Relaxed structures: LaYAl2O6

In LaYAl2O6, every Al atom was replaced by Sc, Fe or Ga. Each began in the structure of LaYAl2O6, and the atoms and the lattice relaxed within its symmetry.

LaYGa2O6 (R32), held on the lattice of LaYAl2O6, relaxed in PBE (VASP):
{"group": "R32", "cell": {"a": 5.362, "c": 13.0}, "sites": [["Ga", "6c", 0, 0, 0.2505], ["La", "3b", 0, 0, 0.5], ["O", "9d", 0, 0.4108, 0], ["O", "9e", 0, 0.566, 0.5], ["Y", "3a", 0, 0, 0]]}
